Relaxed structures from a DFT study of C on Mg's site in MgAl2O4 (Fd-3m)

They can include metastable forms and reference structures, such as a clean host or a free molecule. Learned potentials proposed many of the starting structures, and made any amorphous part.

A periodic cell (Al24CMg11O48, charge +2), relaxed in DD-RSH-CAM:
84
Lattice="-8.0847 -4.0424 4.0424 -4.0424 4.0424 8.0847 -4.0424 8.0847 -4.0424" pbc="T T T"
Al -3.998 5.96 -2.044
O -5.867 6.237 -1.934
O -4.084 6.289 -0.189
O -5.853 8.034 -0.195
Al -2.108 1.942 0.024
Al -7.909 4.1 0.018
Al -6.018 6.115 -0.012
O -3.956 1.883 0.118
O -10.495 4.076 0.065
O -6.098 4.2 0.082
O -7.929 5.974 0.08
C -11.518 4.62 0.609
Mg -7.108 1.01 1.041
Mg -7.055 9.12 0.999
O -12.062 4.075 1.632
O -3.981 0.087 1.919
O -10.195 1.865 1.933
O -2.156 1.864 1.883
O -7.947 4.199 1.868
O -6.146 5.98 1.862
Al -2.133 0 1.98
Al -4.083 2.012 2.015
Al -6.036 4.075 2.023
Al -8.117 6.095 2.012
Al -10.107 8.064 2.021
Al -10.071 -0.065 2.057
O -5.968 2.158 2.12
O -4.143 3.929 2.1
O -8.159 7.998 2.14
O -8.152 -0.219 2.229
O -9.956 6.233 2.171
Mg -9.134 3.132 2.994
Mg -5.06 7.042 3.041
Mg -5.123 -1.043 3.056
O -4.156 2.127 3.902
O -5.936 3.951 3.906
O -9.899 -0.219 3.976
Al -6.056 2.055 4.037
Al -4.038 4.018 3.99
Al -10.116 6.095 4.01
O -8.173 6.179 3.955
O -9.988 7.998 3.969
Al -8.086 8.04 4.042
O -8.036 -2.462 4.09
O -6.211 0.143 4.145
Al -8.066 0.185 4.061
O -7.993 1.994 4.135
Al -12.11 4.1 4.219
O -10.26 4.199 4.181
O -12.047 5.973 4.199
O -6.131 8.149 4.206
O -7.958 9.919 4.17
Mg -11.087 1.01 5.02
Mg -7.059 5.037 5.068
Mg -11.128 9.12 5.073
O -7.983 0.143 5.917
O -6.199 1.914 5.93
O -3.94 4.104 5.889
O -12.045 4.2 6.03
O -10.266 5.979 5.981
O -7.921 8.148 5.997
Al -8.091 2.055 6.073
Al -10.105 4.075 6.092
Al -12.14 6.116 6.109
O -10.009 2.158 6.16
O -8.221 3.951 6.192
O -5.871 6.106 6.257
O -14.062 6.237 6.261
O -12.323 8.034 6.275
Mg -9.071 -1.043 7.005
Mg -5.066 2.976 7.062
Mg -9.087 7.042 7.068
Al -10.113 2.012 8.045
O -8.226 2.127 7.972
O -10.029 3.929 7.986
O -12.317 6.289 8.043
O -10.209 0.087 8.147
Al -8.139 4.018 8.09
Al -14.171 5.96 8.129
O -12.01 1.883 8.171
O -6.24 4.103 8.189
Al -10.148 0 9.995
Al -12.104 1.942 10.019
O -10.244 1.864 9.972

A periodic cell (Al24CMg11O48, charge +1, net moment 1 μB), relaxed in DD-RSH-CAM:
84
Lattice="-8.0847 -4.0424 4.0424 -4.0424 4.0424 8.0847 -4.0424 8.0847 -4.0424" pbc="T T T"
Al -4.006 6.017 -2.06
O -5.895 6.211 -1.918
O -4.086 6.289 -0.184
O -5.848 8.033 -0.194
Al -2.056 1.933 0.016
O -10.475 4.008 -0.004
Al -7.942 4.107 0.03
Al -6.022 6.114 -0.013
O -3.943 1.893 0.12
O -6.111 4.198 0.094
O -7.932 5.98 0.092
C -11.716 4.424 0.412
Mg -7.11 1.012 1.044
Mg -7.051 9.116 0.993
O -12.133 4.009 1.654
O -3.966 0.089 1.927
O -10.195 1.877 1.933
O -2.147 1.866 1.884
O -7.944 4.199 1.883
O -6.14 5.983 1.868
Al -2.076 -0.006 1.962
Al -4.065 2.007 2.012
Al -6.035 4.074 2.022
Al -8.113 6.1 2.019
Al -10.095 8.074 2.033
Al -10.073 -0.048 2.056
O -5.962 2.157 2.121
O -4.14 3.933 2.099
O -8.148 8.001 2.146
O -8.147 -0.209 2.235
O -9.936 6.253 2.192
Mg -9.136 3.129 2.992
Mg -5.121 -1.044 3.061
Mg -5.054 7.055 3.05
O -4.151 2.128 3.897
O -5.937 3.95 3.903
O -8.103 -2.433 4.026
O -9.892 -0.209 3.981
Al -6.048 2.056 4.045
Al -4.029 4.025 3.99
Al -10.109 6.1 4.015
O -8.162 6.188 3.966
O -9.982 8.001 3.98
Al -8.055 0.163 4.073
O -7.985 1.988 4.142
Al -8.071 8.048 4.057
O -6.197 0.149 4.154
Al -12.098 4.107 4.187
O -10.244 4.199 4.183
O -12.036 5.98 4.196
O -6.12 8.172 4.209
O -7.965 9.89 4.162
Mg -11.083 1.013 5.017
Mg -7.057 5.037 5.071
Mg -11.135 9.117 5.077
O -7.974 0.149 5.931
O -6.182 1.93 5.945
O -3.949 4.1 5.852
O -12.035 4.197 6.017
O -10.26 5.984 5.988
O -7.92 8.172 6.008
Al -8.082 2.056 6.079
Al -10.106 4.074 6.092
Al -12.142 6.114 6.106
O -10.007 2.158 6.165
O -8.225 3.95 6.191
O -5.897 6.127 6.231
O -14.047 6.211 6.233
O -12.321 8.033 6.28
Mg -9.067 -1.044 7.008
Mg -5.03 3.015 7.097
Mg -9.077 7.056 7.074
O -8.23 2.128 7.977
O -10.028 3.934 7.988
O -12.312 6.289 8.042
Al -10.116 2.007 8.062
Al -8.137 4.026 8.099
Al -14.187 6.017 8.122
O -10.201 0.089 8.162
O -12.008 1.892 8.185
O -6.275 4.099 8.178
O -10.245 1.866 9.98
Al -10.165 -0.007 10.051
Al -12.113 1.933 10.073

A periodic cell (Al24CMg11O48), relaxed in DD-RSH-CAM:
84
Lattice="-8.0847 -4.0424 4.0424 -4.0424 4.0424 8.0847 -4.0424 8.0847 -4.0424" pbc="T T T"
Al -4.003 5.982 -2.069
O -5.896 6.226 -1.947
O -9.888 3.866 -0.165
O -4.097 6.281 -0.219
O -5.888 8.014 -0.19
Al -2.152 1.991 0.038
Al -8.086 4.057 -0.014
Al -6.051 6.086 -0.027
O -4.012 1.918 0.123
O -6.148 4.198 0.09
O -7.927 5.983 0.083
Mg -7.052 9.112 0.984
Mg -7.079 0.973 1.057
O -12.27 4.2 1.792
O -4.03 0.097 1.945
O -10.18 1.881 1.932
O -2.237 1.901 1.917
O -7.931 4.19 1.888
O -6.139 5.983 1.862
Al -10.07 -0.033 2.048
Al -2.169 0.008 2.006
Al -4.111 2.026 2.032
Al -6.063 4.075 2.01
Al -8.103 6.088 1.999
Al -10.07 8.082 2.049
O -5.98 2.153 2.15
O -4.164 3.944 2.11
O -8.129 8.002 2.138
O -9.918 6.257 2.176
O -8.147 -0.224 2.268
Mg -9.107 3.114 2.98
Mg -5.047 7.076 3.026
Mg -5.141 -1.059 3.097
O -4.168 2.137 3.918
O -5.939 3.956 3.92
O -8.136 6.183 3.949
O -9.932 -0.175 3.984
Al -4.022 4.03 4.014
Al -10.082 6.083 3.99
O -9.942 7.999 3.965
Al -8.03 8.052 4.037
Al -8.07 0.145 4.111
Al -6.055 2.068 4.079
Al -12.105 4.105 4.117
O -10.234 4.171 4.134
O -8.244 -2.286 4.235
O -6.204 0.15 4.182
O -7.981 1.977 4.164
O -12.006 5.956 4.153
O -6.102 8.164 4.215
O -7.91 9.898 4.175
C -8.117 -3.562 4.554
Mg -11.116 1.031 5.022
Mg -11.099 9.116 5.034
Mg -7.056 5.041 5.08
O -3.915 4.126 5.871
O -10.212 5.934 5.924
O -7.97 0.159 5.962
O -6.16 1.948 5.983
O -12.005 4.153 5.951
O -7.921 8.159 6.002
Al -8.067 2.056 6.096
Al -10.106 4.044 6.053
Al -12.097 6.085 6.069
O -12.185 7.968 6.145
Al -14.121 8.052 6.085
O -10 2.14 6.161
O -8.227 3.942 6.187
O -13.992 6.138 6.155
O -5.902 6.13 6.255
Mg -9.076 -1.049 7.021
Mg -9.141 7.069 7.053
Mg -4.948 3.087 7.171
O -8.232 2.135 7.981
O -10.032 3.909 7.973
O -12.174 6.142 7.973
Al -10.111 1.987 8.069
Al -8.175 4.032 8.099
Al -14.091 6.08 8.084
O -10.202 0.097 8.166
O -12.012 1.906 8.182
O -6.348 4.137 8.207
O -10.243 1.873 9.997
Al -12.112 1.936 10.053

A periodic cell (Al24CMg11O48, charge -1, net moment 1 μB), relaxed in DD-RSH-CAM:
84
Lattice="-8.0847 -4.0424 4.0424 -4.0424 4.0424 8.0847 -4.0424 8.0847 -4.0424" pbc="T T T"
Al -4.01 6.082 -1.989
Al -6.069 8.016 -1.975
O -5.957 6.113 -1.868
O -9.915 3.853 -0.177
O -4.132 6.127 -0.08
O -5.967 7.926 -0.071
Al -8.108 4.032 0.007
Al -6.059 6.033 0.017
O -3.967 1.881 0.123
Al -2.133 1.905 0.06
O -6.177 4.131 0.125
O -7.958 5.932 0.128
Mg -7.038 0.996 1.018
Mg -7.059 9.085 1.011
O -2.192 1.853 1.948
O -7.94 4.145 1.922
O -6.169 5.926 1.913
O -3.997 0.071 1.955
O -10.159 1.856 1.959
Al -6.06 4.034 2.017
Al -8.098 6.056 2.038
Al -10.054 -0.023 2.058
Al -4.07 1.968 2.055
O -4.14 3.894 2.113
Al -10.03 8.091 2.075
O -8.117 -0.189 2.18
O -5.945 2.133 2.158
O -12.308 3.861 2.196
O -9.898 6.261 2.216
O -8.12 7.998 2.188
Mg -9.107 3.082 3.007
Mg -5.062 7.093 2.974
Mg -5.128 -1.082 3.109
O -4.131 2.143 3.939
O -5.909 3.94 3.931
O -9.856 -0.231 3.988
Al -12.112 4.034 4.007
Al -3.994 4.007 3.994
Al -10.079 6.063 4.017
O -8.13 6.177 3.985
O -9.93 8.001 3.99
O -7.411 -1.777 4.092
Al -7.974 0.113 4.083
Al -6.012 2.068 4.094
Al -8.031 8.071 4.083
C -8.221 -2.649 4.215
O -6.086 0.232 4.194
O -7.942 1.953 4.164
O -10.198 4.151 4.164
O -11.993 5.94 4.156
O -6.111 8.171 4.209
O -7.918 9.965 4.204
Mg -11.069 0.959 5.042
Mg -7.038 5.029 5.083
Mg -11.103 9.089 5.057
O -11.988 4.141 5.93
O -3.896 4.163 5.888
O -10.2 5.932 5.944
O -7.917 0.144 5.962
O -6.13 1.966 6.004
Al -10.095 4.033 6.04
O -7.896 8.162 6.009
Al -8.031 2.041 6.084
O -9.957 2.112 6.148
Al -12.102 6.046 6.053
O -12.2 7.942 6.147
Al -14.105 8.046 6.08
O -8.194 3.923 6.193
O -14 6.131 6.156
O -5.837 6.111 6.235
Mg -9.043 -1.064 7.029
Mg -9.114 7.073 7.065
Mg -4.962 3.112 7.18
Al -10.065 1.967 8.025
O -8.207 2.096 7.966
O -10.002 3.891 7.958
O -12.19 6.13 7.968
O -10.191 0.078 8.149
O -11.993 1.895 8.095
Al -8.137 3.982 8.129
Al -14.106 6.083 8.104
O -6.317 4.044 8.242
O -10.202 1.887 9.907
Al -12.069 2.004 9.89

A periodic cell (Al24CMg11O48, charge -2, net moment 2 μB), relaxed in DD-RSH-CAM:
84
Lattice="-8.0847 -4.0424 4.0424 -4.0424 4.0424 8.0847 -4.0424 8.0847 -4.0424" pbc="T T T"
Al -4.012 6.075 -1.984
Al -6.049 8.028 -1.985
O -5.963 6.116 -1.862
O -9.907 3.832 -0.193
O -4.143 6.118 -0.062
O -5.966 7.926 -0.066
Al -2.086 1.91 0.006
Al -8.112 4.03 0.006
Al -6.068 6.035 0.019
O -3.954 1.871 0.123
O -6.179 4.129 0.121
O -7.967 5.932 0.132
Mg -7.054 0.976 1.034
Mg -7.069 9.091 1.002
O -2.181 1.845 1.929
O -7.944 4.14 1.925
O -6.171 5.926 1.919
Al -10.061 -0.033 2.049
O -4.006 0.06 1.957
O -10.16 1.855 1.956
Al -4.063 1.957 2.039
Al -6.06 4.026 2.009
Al -8.096 6.06 2.043
O -5.948 2.133 2.141
O -4.142 3.897 2.099
Al -10.029 8.104 2.08
O -8.136 -0.198 2.18
O -12.303 3.831 2.222
O -8.115 8.008 2.196
O -9.873 6.275 2.255
Mg -9.107 3.067 3.011
Mg -5.054 7.072 3.005
Mg -5.216 -1.113 3.157
C -8.207 -2.496 3.941
O -4.117 2.14 3.906
O -5.917 3.937 3.911
O -9.875 -0.212 3.977
Al -12.109 4.024 4.013
Al -3.978 3.997 3.973
Al -10.076 6.064 4.029
O -8.134 6.186 3.987
O -9.93 8.011 4.003
Al -7.949 0.073 4.094
Al -6.003 2.086 4.098
Al -8.035 8.083 4.086
O -6.035 0.293 4.223
O -7.937 1.947 4.17
O -10.19 4.141 4.177
O -11.987 5.933 4.161
O -6.118 8.188 4.192
O -7.919 9.973 4.203
O -7.317 -1.64 4.255
Mg -11.06 0.958 5.045
Mg -7.071 5.008 5.053
Mg -11.111 9.097 5.062
O -3.887 4.056 5.813
O -11.989 4.129 5.942
O -7.904 0.186 5.996
O -6.127 1.999 6.02
O -10.195 5.928 5.953
O -7.918 8.185 6.006
Al -8.028 2.046 6.096
Al -10.097 4.023 6.055
Al -12.099 6.036 6.054
O -13.986 6.117 6.147
O -5.971 6.155 6.136
O -12.194 7.929 6.148
Al -14.114 8.03 6.064
O -9.967 2.116 6.161
O -8.203 3.922 6.199
Mg -9.013 -1.084 6.991
Mg -9.1 7.067 7.072
Mg -4.931 3.154 7.194
O -8.211 2.108 7.981
O -10.009 3.89 7.969
O -12.186 6.125 7.969
O -10.168 0.069 8.116
O -12 1.873 8.137
Al -10.079 1.961 8.05
Al -8.133 3.982 8.141
Al -14.109 6.075 8.101
O -6.304 4.051 8.242
O -10.213 1.842 9.916
Al -12.132 1.921 9.991

A periodic cell (Al24CMg11O48, charge -2), relaxed in DD-RSH-CAM:
84
Lattice="-8.0847 -4.0424 4.0424 -4.0424 4.0424 8.0847 -4.0424 8.0847 -4.0424" pbc="T T T"
Al -4.012 6.08 -1.993
Al -6.057 8.023 -1.978
O -5.96 6.116 -1.866
O -9.926 3.836 -0.193
O -4.141 6.13 -0.071
O -5.963 7.925 -0.068
Al -8.118 4.026 0.004
Al -6.068 6.038 0.014
O -3.951 1.87 0.135
Al -2.078 1.94 0.074
O -6.18 4.133 0.12
O -7.969 5.928 0.134
Mg -7.058 0.968 1.039
Mg -7.07 9.088 0.996
O -10.168 1.864 1.945
O -7.946 4.141 1.921
O -6.171 5.926 1.915
O -4.006 0.043 1.953
O -2.201 1.842 1.972
Al -4.073 1.941 2.045
Al -6.062 4.025 2.009
Al -8.093 6.059 2.046
Al -10.051 -0.037 2.059
O -5.954 2.133 2.14
O -4.148 3.893 2.097
Al -10.039 8.094 2.077
O -8.132 -0.18 2.203
O -12.299 3.852 2.197
O -8.122 8.007 2.19
O -9.874 6.262 2.252
Mg -9.111 3.068 3.006
Mg -5.053 7.07 3.01
Mg -5.256 -1.138 3.173
C -8.226 -2.272 3.827
O -4.133 2.125 3.9
O -5.918 3.935 3.914
O -9.897 -0.158 3.984
Al -12.107 4.024 4.007
Al -3.968 3.975 3.96
Al -10.069 6.063 4.033
O -8.13 6.185 3.99
O -9.935 8.008 3.999
Al -7.971 0.109 4.107
Al -6.014 2.087 4.093
Al -8.035 8.08 4.085
O -6.055 0.297 4.22
O -7.945 1.967 4.176
O -10.189 4.142 4.178
O -11.979 5.927 4.163
O -6.119 8.187 4.194
O -7.925 9.972 4.193
O -7.262 -1.65 4.321
Mg -11.074 0.978 5.055
Mg -7.059 5.02 5.068
Mg -11.113 9.092 5.068
O -3.879 3.99 5.795
O -11.984 4.127 5.944
O -7.917 0.191 5.999
O -6.141 1.99 6.014
O -10.191 5.926 5.956
O -7.919 8.191 6
Al -8.033 2.05 6.099
Al -10.093 4.025 6.061
Al -12.097 6.031 6.06
O -13.979 6.102 6.145
O -12.193 7.921 6.149
Al -14.109 8.008 6.054
O -9.963 2.123 6.167
O -8.194 3.925 6.207
O -5.962 6.162 6.159
Mg -9.008 -1.092 6.992
Mg -4.966 3.083 7.144
Mg -9.09 7.069 7.076
O -8.196 2.113 7.978
O -10.001 3.889 7.973
O -12.187 6.124 7.974
O -10.159 0.059 8.104
O -11.995 1.853 8.128
Al -10.067 1.957 8.051
Al -8.113 3.987 8.143
Al -14.11 6.071 8.101
O -6.252 4.063 8.246
O -10.193 1.814 9.901
Al -12.109 1.846 9.968

A periodic cell (Al24CMg11O48, charge -1, atomic moments summing to 0.6 μB), relaxed in r2SCAN:
84
Lattice="-8.0847 -4.0424 4.0424 -4.0424 4.0424 8.0847 -4.0424 8.0847 -4.0424" pbc="T T T"
Al -4.02 6.084 -1.98
Al -6.045 8.046 -1.982
O -5.967 6.129 -1.878
O -9.973 3.899 -0.162
O -4.151 6.132 -0.06
O -5.976 7.95 -0.072
Al -8.13 4.049 0.02
Al -6.072 6.049 0.025
O -4.031 1.895 0.129
Al -2.214 1.993 0.054
O -6.197 4.14 0.132
O -7.974 5.952 0.13
Mg -7.071 9.094 1.023
Mg -7.1 0.959 1.062
O -3.983 0.07 1.941
O -2.213 1.884 1.927
O -7.97 4.152 1.93
O -6.18 5.937 1.931
O -10.162 1.858 1.974
Al -6.087 4.032 2.027
Al -8.113 6.065 2.047
Al -10.062 -0.028 2.074
Al -4.103 1.965 2.054
O -4.165 3.894 2.107
Al -10.053 8.093 2.098
O -5.989 2.11 2.162
O -12.283 3.871 2.193
O -9.928 6.246 2.214
O -8.134 8.002 2.194
O -8.13 -0.237 2.27
Mg -9.119 3.084 3.025
Mg -5.06 7.07 3.014
Mg -5.107 -1.065 3.084
C -7.906 -2.701 3.911
O -4.155 2.091 3.916
O -5.936 3.931 3.931
O -9.936 -0.195 4.017
Al -12.118 4.038 4.017
Al -3.997 3.983 3.978
Al -10.094 6.057 4.03
O -8.141 6.17 3.999
O -9.945 7.998 4.014
Al -6.041 2.043 4.093
Al -8.043 8.067 4.098
Al -8.038 0.094 4.157
O -6.156 0.142 4.21
O -7.966 1.957 4.18
O -10.205 4.146 4.186
O -12.007 5.942 4.173
O -6.11 8.158 4.228
O -7.932 9.963 4.207
O -8.001 -1.802 4.748
Mg -11.099 0.992 5.08
Mg -7.041 5.027 5.088
Mg -11.122 9.088 5.069
O -3.889 4.031 5.804
O -7.931 0.233 6.049
O -6.114 1.977 6.003
O -12.01 4.132 5.959
O -10.214 5.934 5.968
Al -14.112 8.021 6.05
O -7.917 8.164 6.026
Al -8.032 2.074 6.113
Al -10.114 4.038 6.07
Al -12.114 6.037 6.075
O -9.973 2.132 6.171
O -8.196 3.951 6.213
O -14.006 6.117 6.18
O -12.207 7.938 6.169
O -5.891 6.103 6.282
Mg -9.008 -1.09 6.984
Mg -9.15 7.092 7.069
Mg -4.938 3.121 7.173
O -8.188 2.141 8.001
O -10.028 3.902 7.992
O -12.218 6.143 8.007
O -10.164 0.063 8.118
Al -10.077 1.97 8.052
Al -8.139 4.009 8.133
Al -14.129 6.086 8.123
O -12.006 1.879 8.152
O -6.24 4.148 8.225
O -10.175 1.855 9.936
Al -12.069 1.896 10.01
